Relaxed structures: La2Pd6Al

In La2Pd6Al, a fraction x of the Pd atoms was replaced by Cu. Every composition used one cell of 9 atoms with 6 of these sites, and the atoms and the lattice relaxed.

La2Pd6Al (P-3m1), relaxed in PBEsol (Quantum ESPRESSO):
{"group": "P-3m1", "cell": {"a": 5.727, "c": 5.847}, "sites": [["Al", "1a", 0, 0, 0], ["La", "2d", "1/3", "2/3", 0.1982], ["Pd", "6i", 0.1706, 0.3412, 0.6915]]}

La2CuPd5Al (Cm), relaxed in PBEsol (Quantum ESPRESSO) (doubtful: the result may have an error that comes from the set-up or the analysis):
{"group": "Cm", "cell": {"a": 9.73, "b": 5.732, "c": 5.887, "beta": 90.89}, "sites": [["Al", "2a", 0.4973, 0.5, 0.0007], ["Cu", "2a", 0.3323, 0.5, 0.3279], ["La", "2a", 0.1634, 0.5, 0.8079], ["La", "2a", 0.3355, 0, 0.1871], ["Pd", "2a", 0.1677, 0, 0.692], ["Pd", "4b", 0.0907, 0.2576, 0.3098], ["Pd", "4b", 0.4112, 0.246, 0.6824]]}

La2Cu3Pd3Al (P1), relaxed in PBEsol (Quantum ESPRESSO) (doubtful: the result may have an error that comes from the set-up or the analysis):
9
Lattice="5.7021 -0.0351 0.034 -2.8815 4.7526 -0.1188 0.0347 -0.1213 5.8772" pbc="T T T"
La -0.023 3.179 0.917
Pd 1.448 0.868 1.896
Cu 2.814 3.145 1.881
Pd 4.225 0.831 1.986
Cu 1.384 3.726 3.83
Pd -1.318 3.732 3.858
Cu 0.047 1.497 3.966
La 2.871 1.415 4.868
Al 2.829 4.589 5.76

La2Cu5PdAl (Cm), relaxed in PBEsol (Quantum ESPRESSO) (doubtful: the result may have an error that comes from the set-up or the analysis):
{"group": "Cm", "cell": {"a": 9.55, "b": 5.473, "c": 5.884, "beta": 90.39}, "sites": [["Al", "2a", 0.0027, 0, 0.0065], ["Cu", "2a", 0.1787, 0, 0.3439], ["Cu", "4b", 0.0824, 0.2568, 0.6567], ["Cu", "4b", 0.4146, 0.2305, 0.3346], ["La", "2a", 0.1684, 0.5, 0.1589], ["La", "2a", 0.3335, 0, 0.8418], ["Pd", "2a", 0.3229, 0.5, 0.6664]]}

La2Cu6Al (P-3m1), unstable to distortion according to a learned potential, relaxed in PBEsol (Quantum ESPRESSO):
{"group": "P-3m1", "cell": {"a": 5.459, "c": 5.862}, "sites": [["Al", "1a", 0, 0, 0], ["Cu", "6i", 0.1758, 0.3516, 0.6567], ["La", "2d", "1/3", "2/3", 0.1575]]}
